Relaxed structures: Sb2SeTe2

The amount of Si in Sb2SeTe2 was varied, by putting it in place of one Sb atom (site 2 of 4) in cells of 20 and 10 atoms. In each cell the atoms and the lattice relaxed.

Sb2SeTe2 (Cm), relaxed in rev-vdW-DF2 (VASP):
{"group": "Cm", "cell": {"a": 20.028, "b": 4.231, "c": 7.323, "beta": 97.29}, "sites": [["Sb", "2a", 0.0967, 0.5, 0.1853], ["Sb", "2a", 0.0979, 0, 0.7124], ["Sb", "2a", 0.4005, 0.5, 0.293], ["Sb", "2a", 0.4096, 0, 0.8106], ["Se", "2a", 0.0018, 0, 0.0008], ["Se", "2a", 0.1761, 0.5, 0.8953], ["Te", "2a", 0.0024, 0.5, 0.4996], ["Te", "2a", 0.182, 0, 0.3942], ["Te", "2a", 0.3124, 0, 0.0968], ["Te", "2a", 0.3208, 0.5, 0.612]]}

Sb2SeTe2 (Cm), relaxed in r2SCAN+rVV10 (VASP):
{"group": "Cm", "cell": {"a": 20.442, "b": 4.205, "c": 7.274, "beta": 97.18}, "sites": [["Sb", "2a", 0.0876, 0.5, 0.1888], ["Sb", "2a", 0.0981, 0, 0.7055], ["Sb", "2a", 0.4046, 0, 0.8153], ["Sb", "2a", 0.4049, 0.5, 0.2889], ["Se", "2a", 0.3292, 0, 0.1057], ["Se", "2a", 0.4979, 0.5, 0.0006], ["Te", "2a", 0.1743, 0, 0.3868], ["Te", "2a", 0.1831, 0.5, 0.901], ["Te", "2a", 0.3224, 0.5, 0.6072], ["Te", "2a", 0.498, 0, 0.5003]]}

Sb2SeTe2 (Cm), relaxed in LDA (SIESTA):
{"group": "Cm", "cell": {"a": 19.404, "b": 4.187, "c": 7.236, "beta": 97.4}, "sites": [["Sb", "2a", 0.0927, 0.5, 0.1901], ["Sb", "2a", 0.1017, 0, 0.7079], ["Sb", "2a", 0.3997, 0.5, 0.2867], ["Sb", "2a", 0.4021, 0, 0.8144], ["Se", "2a", 0.3179, 0, 0.1041], ["Se", "2a", 0.4985, 0.5, 0.9981], ["Te", "2a", 0.1839, 0, 0.3883], ["Te", "2a", 0.1923, 0.5, 0.9056], ["Te", "2a", 0.3142, 0.5, 0.6042], ["Te", "2a", 0.497, 0, 0.5007]]}

Si substituting for Sb (site 2 of 4) in Sb2SeTe2 (Cm), 12.5% Si, relaxed in rev-vdW-DF2 (VASP):
20
Lattice="0.8851 -4.1942 -7.1503 -0.8713 -4.1562 7.1298 -10.0682 2.1048 0.088" pbc="T T T"
Sb -1.445 -4.188 -5.05
Te -5.925 -1.965 -4.337
Te -3.281 -4.149 -2.743
Sb -7.882 -2.072 -1.967
Sb -1.655 -6.251 -1.353
Sb -1.459 -2.087 -1.35
Se -6.428 0.006 -0.688
Se -6.536 -4.168 -0.515
Se -9.976 -6.203 0.1
Se -9.979 -2.115 0.121
Te -3.898 -6.25 0.679
Te -3.848 -2.08 0.659
Si -8.143 -4.157 1.386
Sb -8.27 0.014 1.404
Sb -2.293 -4.161 2.089
Te -6.779 -2.193 2.794
Te -10.396 -4.15 3.557
Te -10.483 0.029 3.636
Te -4.118 -4.183 4.406
Sb -8.755 -2.077 5.156

Si substituting for Sb (site 2 of 4) in Sb2SeTe2 (Cm), 12.5% Si, relaxed in r2SCAN+rVV10 (VASP):
20
Lattice="0.8869 -4.1498 -7.1202 -0.8826 -4.1487 7.12 -10.231 2.0797 0.0716" pbc="T T T"
Sb -1.463 -4.158 -5.023
Te -6.096 -1.951 -4.332
Te -3.257 -4.132 -2.736
Sb -8.082 -2.056 -1.964
Sb -1.648 -6.22 -1.347
Sb -1.438 -2.073 -1.347
Se -6.644 0.003 -0.695
Se -6.727 -4.148 -0.483
Se -10.137 -6.192 0.084
Se -10.131 -2.099 0.089
Te -3.893 -6.22 0.688
Te -3.837 -2.071 0.663
Si -8.221 -4.142 1.415
Sb -8.443 -0.001 1.386
Sb -2.331 -4.135 2.092
Te -6.966 -2.186 2.787
Te -10.561 -4.146 3.546
Te -10.666 0.007 3.612
Te -4.105 -4.168 4.391
Sb -8.962 -2.089 5.15

Si substituting for Sb (site 2 of 4) in Sb2SeTe2 (Cm), 12.5% Si, relaxed in LDA (SIESTA):
20
Lattice="0.8764 -4.1451 -7.0586 -0.8614 -4.1078 7.0387 -9.7962 2.082 0.1071" pbc="T T T"
Sb -1.413 -4.136 -4.99
Te -5.716 -1.919 -4.269
Te -3.27 -4.097 -2.711
Sb -7.61 -2.049 -1.933
Sb -1.624 -6.173 -1.332
Sb -1.468 -2.071 -1.338
Se -6.149 0.008 -0.666
Se -6.315 -4.117 -0.47
Se -9.687 -6.076 0.157
Se -9.68 -2.144 0.181
Te -3.815 -2.063 0.646
Te -3.854 -6.175 0.662
Si -8.015 -4.104 1.367
Sb -8.009 0.019 1.41
Sb -2.243 -4.119 2.058
Te -6.553 -2.181 2.774
Te -10.108 -4.104 3.518
Te -10.188 0.031 3.603
Te -4.071 -4.14 4.36
Sb -8.477 -2.041 5.1

Si substituting for Sb (site 2 of 4) in Sb2SeTe2 (Cm), 25% Si, relaxed in rev-vdW-DF2 (VASP):
10
Lattice="-0.0001 4.1095 0.0001 0.9159 -0.0002 -7.0682 -10.0564 -2.0545 0.1369" pbc="T T T"
Se -8.982 2.055 -6.828
Te -2.983 2.055 -6.448
Si -7.247 0 -5.639
Sb -1.446 0 -5.005
Te -5.965 2.055 -4.303
Te -9.509 0 -3.492
Te -3.256 0 -2.704
Sb -7.891 2.055 -1.881
Sb -1.485 2.055 -1.334
Se -6.537 0 -0.418

Si substituting for Sb (site 2 of 4) in Sb2SeTe2 (Cm), 25% Si, relaxed in LDA (SIESTA):
10
Lattice="0 4.0569 0 0.8945 0 -7.0064 -9.7528 -2.0284 0.1446" pbc="T T T"
Se -8.674 2.028 -6.719
Te -2.941 2.028 -6.396
Si -7.077 0 -5.574
Sb -1.394 0 -4.965
Te -5.733 2.028 -4.269
Te -9.191 0 -3.468
Te -3.238 0 -2.693
Sb -7.582 2.028 -1.873
Sb -1.484 2.028 -1.329
Se -6.284 0 -0.383
